Relaxed structures: RuRhZnSn

One point defect at a time was put into RuRhZnSn: Sn-on-Rh antisite; Sn vacancy. The perfect cell has 32 atoms. Its lattice was held, and the atoms relaxed.

RuRhZnSn (F-43m), relaxed in BEEF-vdW (VASP):
{"group": "F-43m", "cell": {"a": 6.284}, "sites": [["Rh", "4b", 0, 0, 0.5], ["Ru", "4a", 0, 0, 0], ["Sn", "4c", 0.25, 0.25, 0.25], ["Zn", "4d", 0.25, 0.25, 0.75]]}

A neutral Sn-on-Rh antisite in RuRhZnSn (F-43m), 32-atom cell, relaxed in r2SCAN (our DFT code):
{"group": "F-43m", "cell": {"a": 12.391}, "sites": [["Rh", "4c", 0.25, 0.25, 0.25], ["Rh", "24f", 0, 0, 0.2514], ["Ru", "4a", 0, 0, 0], ["Ru", "4b", 0, 0, 0.5], ["Ru", "24g", 0.0078, 0.25, 0.75], ["Sn", "4d", 0.25, 0.25, 0.75], ["Sn", "16e", 0.118, 0.118, 0.882], ["Sn", "16e", 0.1262, 0.1262, 0.3738], ["Zn", "16e", 0.1192, 0.1192, 0.6192], ["Zn", "16e", 0.1268, 0.1268, 0.1268]]}

A neutral Sn-on-Rh antisite in RuRhZnSn (F-43m), 32-atom cell, relaxed in PBEsol (our DFT code):
{"group": "F-43m", "cell": {"a": 12.342}, "sites": [["Rh", "4c", 0.25, 0.25, 0.25], ["Rh", "24f", 0, 0, 0.2515], ["Ru", "4a", 0, 0, 0], ["Ru", "4b", 0, 0, 0.5], ["Ru", "24g", 0.0073, 0.25, 0.75], ["Sn", "4d", 0.25, 0.25, 0.75], ["Sn", "16e", 0.1181, 0.1181, 0.8819], ["Sn", "16e", 0.1261, 0.1261, 0.3739], ["Zn", "16e", 0.1195, 0.1195, 0.6195], ["Zn", "16e", 0.1267, 0.1267, 0.1267]]}

A neutral Sn-on-Rh antisite in RuRhZnSn (F-43m), 32-atom cell, relaxed in BEEF-vdW (VASP):
{"group": "F-43m", "cell": {"a": 12.568}, "sites": [["Rh", "4c", 0.25, 0.25, 0.25], ["Rh", "24f", 0, 0, 0.2514], ["Ru", "4a", 0, 0, 0], ["Ru", "4b", 0, 0, 0.5], ["Ru", "24g", 0.0077, 0.25, 0.75], ["Sn", "4d", 0.25, 0.25, 0.75], ["Sn", "16e", 0.118, 0.118, 0.882], ["Sn", "16e", 0.1261, 0.1261, 0.3739], ["Zn", "16e", 0.1193, 0.1193, 0.6193], ["Zn", "16e", 0.1267, 0.1267, 0.1267]]}

A neutral Sn vacancy in RuRhZnSn (F-43m), 32-atom cell, relaxed in r2SCAN (our DFT code):
{"group": "F-43m", "cell": {"a": 12.391}, "sites": [["Rh", "16e", 0.1244, 0.1244, 0.3756], ["Rh", "16e", 0.1245, 0.1245, 0.8755], ["Ru", "16e", 0.1236, 0.1236, 0.1236], ["Ru", "16e", 0.1243, 0.1243, 0.6243], ["Sn", "4b", 0, 0, 0.5], ["Sn", "24g", 0.0001, 0.25, 0.25], ["Zn", "4c", 0.25, 0.25, 0.25], ["Zn", "4d", 0.25, 0.25, 0.75], ["Zn", "24f", 0, 0, 0.2427]]}

A neutral Sn vacancy in RuRhZnSn (F-43m), 32-atom cell, relaxed in PBEsol (our DFT code):
{"group": "F-43m", "cell": {"a": 12.342}, "sites": [["Rh", "16e", 0.124, 0.124, 0.876], ["Rh", "16e", 0.1245, 0.1245, 0.3755], ["Ru", "16e", 0.1231, 0.1231, 0.1231], ["Ru", "16e", 0.1244, 0.1244, 0.6244], ["Sn", "4b", 0, 0, 0.5], ["Sn", "24g", 0, 0.25, 0.25], ["Zn", "4c", 0.25, 0.25, 0.25], ["Zn", "4d", 0.25, 0.25, 0.75], ["Zn", "24f", 0, 0, 0.2433]]}

A neutral Sn vacancy in RuRhZnSn (F-43m), 32-atom cell, relaxed in BEEF-vdW (VASP):
{"group": "F-43m", "cell": {"a": 12.568}, "sites": [["Rh", "16e", 0.1244, 0.1244, 0.3756], ["Rh", "16e", 0.1244, 0.1244, 0.8756], ["Ru", "16e", 0.1242, 0.1242, 0.1242], ["Ru", "16e", 0.1243, 0.1243, 0.6243], ["Sn", "4b", 0, 0, 0.5], ["Sn", "24g", 0.0001, 0.25, 0.75], ["Zn", "4c", 0.25, 0.25, 0.25], ["Zn", "4d", 0.25, 0.25, 0.75], ["Zn", "24f", 0, 0, 0.2426]]}
